Relaxed structures: GaN

In GaN, one Ga atom in 27 was replaced by Cr, Pt or Bi. All runs used one cell of 54 atoms, in which the atoms and the lattice relaxed.

Cr substituting for Ga in GaN (F-43m), 1 in 27, spin-polarized, relaxed in r2SCAN:
{"group": "F-43m", "cell": {"a": 13.503}, "sites": [["Cr", "4a", 0, 0, 0], ["Ga", "16e", 0.1666, 0.1666, 0.3334], ["Ga", "16e", 0.1667, 0.1667, 0.6667], ["Ga", "24f", 0, 0, 0.3334], ["Ga", "48h", 0.0002, 0.1668, 0.8332], ["N", "4d", 0.25, 0.25, 0.75], ["N", "16e", 0.0833, 0.0833, 0.4167], ["N", "16e", 0.0836, 0.0836, 0.0836], ["N", "24g", 0.0834, 0.25, 0.25], ["N", "48h", 0.0834, 0.0834, 0.7499]]}

Cr substituting for Ga in GaN (F-43m), 1 in 27, spin-polarized, relaxed in PBEsol:
{"group": "F-43m", "cell": {"a": 13.5}, "sites": [["Cr", "4a", 0, 0, 0], ["Ga", "16e", 0.1666, 0.1666, 0.3334], ["Ga", "16e", 0.1667, 0.1667, 0.6667], ["Ga", "24f", 0, 0, 0.3334], ["Ga", "48h", 0.0004, 0.1667, 0.8333], ["N", "4d", 0.25, 0.25, 0.75], ["N", "16e", 0.0825, 0.0825, 0.0825], ["N", "16e", 0.0833, 0.0833, 0.4167], ["N", "24g", 0.0833, 0.25, 0.25], ["N", "48h", 0.0833, 0.0833, 0.7499]]}

Cr substituting for Ga in GaN (F-43m), 1 in 27, spin-polarized, relaxed in r2SCAN+rVV10:
{"group": "F-43m", "cell": {"a": 13.474}, "sites": [["Cr", "4a", 0, 0, 0], ["Ga", "16e", 0.1666, 0.1666, 0.3334], ["Ga", "16e", 0.1667, 0.1667, 0.6667], ["Ga", "24f", 0, 0, 0.3334], ["Ga", "48h", 0.0003, 0.1668, 0.8332], ["N", "4d", 0.25, 0.25, 0.75], ["N", "16e", 0.0833, 0.0833, 0.4167], ["N", "16e", 0.0835, 0.0835, 0.0835], ["N", "24g", 0.0834, 0.25, 0.25], ["N", "48h", 0.0833, 0.0833, 0.7499]]}

Pt substituting for Ga in GaN (F-43m), 1 in 27, spin-polarized, relaxed in r2SCAN:
{"group": "F-43m", "cell": {"a": 13.537}, "sites": [["Ga", "16e", 0.1666, 0.1666, 0.6666], ["Ga", "16e", 0.1667, 0.1667, 0.3333], ["Ga", "24f", 0, 0, 0.3333], ["Ga", "48h", 0.0006, 0.1677, 0.8323], ["N", "4d", 0.25, 0.25, 0.75], ["N", "16e", 0.0834, 0.0834, 0.4166], ["N", "16e", 0.0896, 0.0896, 0.0896], ["N", "24g", 0.0835, 0.25, 0.25], ["N", "48h", 0.0834, 0.0834, 0.7499], ["Pt", "4a", 0, 0, 0]]}

Pt substituting for Ga in GaN (F-43m), 1 in 27, spin-polarized, relaxed in PBEsol:
{"group": "F-43m", "cell": {"a": 13.533}, "sites": [["Ga", "16e", 0.1666, 0.1666, 0.6666], ["Ga", "16e", 0.1667, 0.1667, 0.3333], ["Ga", "24f", 0, 0, 0.3334], ["Ga", "48h", 0.0007, 0.1676, 0.8324], ["N", "4d", 0.25, 0.25, 0.75], ["N", "16e", 0.0834, 0.0834, 0.4166], ["N", "16e", 0.089, 0.089, 0.089], ["N", "24g", 0.0835, 0.25, 0.25], ["N", "48h", 0.0834, 0.0834, 0.7498], ["Pt", "4a", 0, 0, 0]]}

Pt substituting for Ga in GaN (F-43m), 1 in 27, spin-polarized, relaxed in r2SCAN+rVV10:
{"group": "F-43m", "cell": {"a": 13.507}, "sites": [["Ga", "16e", 0.1666, 0.1666, 0.6666], ["Ga", "16e", 0.1668, 0.1668, 0.3332], ["Ga", "24f", 0, 0, 0.3333], ["Ga", "48h", 0.0006, 0.1677, 0.8323], ["N", "4d", 0.25, 0.25, 0.75], ["N", "16e", 0.0834, 0.0834, 0.4166], ["N", "16e", 0.0896, 0.0896, 0.0896], ["N", "24g", 0.0835, 0.25, 0.25], ["N", "48h", 0.0834, 0.0834, 0.7499], ["Pt", "4a", 0, 0, 0]]}

Bi substituting for Ga in GaN (F-43m), 1 in 27, relaxed in r2SCAN:
{"group": "F-43m", "cell": {"a": 13.609}, "sites": [["Bi", "4a", 0, 0, 0], ["Ga", "16e", 0.1667, 0.1667, 0.6667], ["Ga", "16e", 0.1669, 0.1669, 0.3331], ["Ga", "24f", 0, 0, 0.3333], ["Ga", "48h", 0.0004, 0.1694, 0.1694], ["N", "4d", 0.25, 0.25, 0.75], ["N", "16e", 0.0834, 0.0834, 0.4166], ["N", "16e", 0.0955, 0.0955, 0.0955], ["N", "24g", 0.0838, 0.25, 0.25], ["N", "48h", 0.0834, 0.0834, 0.7501]]}

Bi substituting for Ga in GaN (F-43m), 1 in 27, relaxed in PBEsol:
{"group": "F-43m", "cell": {"a": 13.608}, "sites": [["Bi", "4a", 0, 0, 0], ["Ga", "16e", 0.1667, 0.1667, 0.6667], ["Ga", "16e", 0.1669, 0.1669, 0.3331], ["Ga", "24f", 0, 0, 0.3334], ["Ga", "48h", 0.0002, 0.1693, 0.1693], ["N", "4d", 0.25, 0.25, 0.75], ["N", "16e", 0.0834, 0.0834, 0.4166], ["N", "16e", 0.0954, 0.0954, 0.0954], ["N", "24g", 0.0838, 0.25, 0.25], ["N", "48h", 0.0834, 0.0834, 0.7501]]}

Bi substituting for Ga in GaN (F-43m), 1 in 27, relaxed in r2SCAN+rVV10:
{"group": "F-43m", "cell": {"a": 13.579}, "sites": [["Bi", "4a", 0, 0, 0], ["Ga", "16e", 0.1667, 0.1667, 0.6667], ["Ga", "16e", 0.1669, 0.1669, 0.3331], ["Ga", "24f", 0, 0, 0.3333], ["Ga", "48h", 0.0003, 0.1693, 0.1693], ["N", "4d", 0.25, 0.25, 0.75], ["N", "16e", 0.0834, 0.0834, 0.4166], ["N", "16e", 0.0955, 0.0955, 0.0955], ["N", "24g", 0.0839, 0.25, 0.25], ["N", "48h", 0.0834, 0.0834, 0.7501]]}
